Relaxed structures: In4TeSe2S

In In4TeSe2S, every In atom was replaced by Al or Ga. Each began in the structure of In4TeSe2S, and the atoms and the lattice relaxed within its symmetry.

In4TeSe2S (P3m1), relaxed in PBE+D3(BJ) (GPAW):
{"group": "P3m1", "cell": {"a": 4.057, "c": 16.715}, "sites": [["In", "1a", 0, 0, 0.6602], ["In", "1a", 0, 0, 0.8268], ["In", "1c", "2/3", "1/3", 0.1798], ["In", "1c", "2/3", "1/3", 0.3461], ["S", "1a", 0, 0, 0.4105], ["Se", "1c", "2/3", "1/3", 0.5849], ["Se", "1c", "2/3", "1/3", 0.9032], ["Te", "1a", 0, 0, 0.0884]]}

In4TeSe2S (P3m1), relaxed in vdW-DF-cx (VASP):
{"group": "P3m1", "cell": {"a": 4.053, "c": 16.842}, "sites": [["In", "1a", 0, 0, 0.6606], ["In", "1a", 0, 0, 0.8262], ["In", "1c", "2/3", "1/3", 0.1804], ["In", "1c", "2/3", "1/3", 0.3456], ["S", "1a", 0, 0, 0.4103], ["Se", "1c", "2/3", "1/3", 0.5853], ["Se", "1c", "2/3", "1/3", 0.9025], ["Te", "1a", 0, 0, 0.089]]}

In4TeSe2S (P3m1), relaxed in r2SCAN+rVV10 (VASP):
{"group": "P3m1", "cell": {"a": 4.061, "c": 16.987}, "sites": [["In", "1a", 0, 0, 0.6603], ["In", "1a", 0, 0, 0.8246], ["In", "1c", "2/3", "1/3", 0.1821], ["In", "1c", "2/3", "1/3", 0.346], ["S", "1a", 0, 0, 0.4085], ["Se", "1c", "2/3", "1/3", 0.5873], ["Se", "1c", "2/3", "1/3", 0.8984], ["Te", "1a", 0, 0, 0.0928]]}

In4TeSe2S (P3m1), relaxed in PBE+D4 (CP2K):
{"group": "P3m1", "cell": {"a": 4.078, "c": 16.785}, "sites": [["In", "1a", 0, 0, 0.6595], ["In", "1a", 0, 0, 0.8263], ["In", "1c", "2/3", "1/3", 0.1804], ["In", "1c", "2/3", "1/3", 0.347], ["S", "1a", 0, 0, 0.4111], ["Se", "1c", "2/3", "1/3", 0.5841], ["Se", "1c", "2/3", "1/3", 0.9028], ["Te", "1a", 0, 0, 0.0887]]}

Al4TeSe2S (P3m1), relaxed in vdW-DF-cx (VASP):
{"group": "P3m1", "cell": {"a": 3.78, "c": 16.437}, "sites": [["Al", "1a", 0, 0, 0.6652], ["Al", "1a", 0, 0, 0.8222], ["Al", "1c", "2/3", "1/3", 0.185], ["Al", "1c", "2/3", "1/3", 0.3417], ["S", "1a", 0, 0, 0.4006], ["Se", "1c", "2/3", "1/3", 0.5948], ["Se", "1c", "2/3", "1/3", 0.8929], ["Te", "1a", 0, 0, 0.0976]]}

Al4TeSe2S (P3m1), relaxed in PBE+D4 (CP2K):
{"group": "P3m1", "cell": {"a": 3.776, "c": 16.297}, "sites": [["Al", "1a", 0, 0, 0.6648], ["Al", "1a", 0, 0, 0.8219], ["Al", "1c", "2/3", "1/3", 0.1854], ["Al", "1c", "2/3", "1/3", 0.3421], ["S", "1a", 0, 0, 0.401], ["Se", "1c", "2/3", "1/3", 0.594], ["Se", "1c", "2/3", "1/3", 0.893], ["Te", "1a", 0, 0, 0.0979]]}

Ga4TeSe2S (P3m1), relaxed in vdW-DF-cx (VASP):
{"group": "P3m1", "cell": {"a": 3.796, "c": 16.022}, "sites": [["Ga", "1a", 0, 0, 0.668], ["Ga", "1a", 0, 0, 0.8201], ["Ga", "1c", "2/3", "1/3", 0.1863], ["Ga", "1c", "2/3", "1/3", 0.338], ["S", "1a", 0, 0, 0.4002], ["Se", "1c", "2/3", "1/3", 0.5956], ["Se", "1c", "2/3", "1/3", 0.8932], ["Te", "1a", 0, 0, 0.0986]]}

Ga4TeSe2S (P3m1), relaxed in r2SCAN+rVV10 (VASP):
{"group": "P3m1", "cell": {"a": 3.797, "c": 16.146}, "sites": [["Ga", "1a", 0, 0, 0.6676], ["Ga", "1a", 0, 0, 0.8183], ["Ga", "1c", "2/3", "1/3", 0.1881], ["Ga", "1c", "2/3", "1/3", 0.3383], ["S", "1a", 0, 0, 0.3987], ["Se", "1c", "2/3", "1/3", 0.5972], ["Se", "1c", "2/3", "1/3", 0.8893], ["Te", "1a", 0, 0, 0.1024]]}
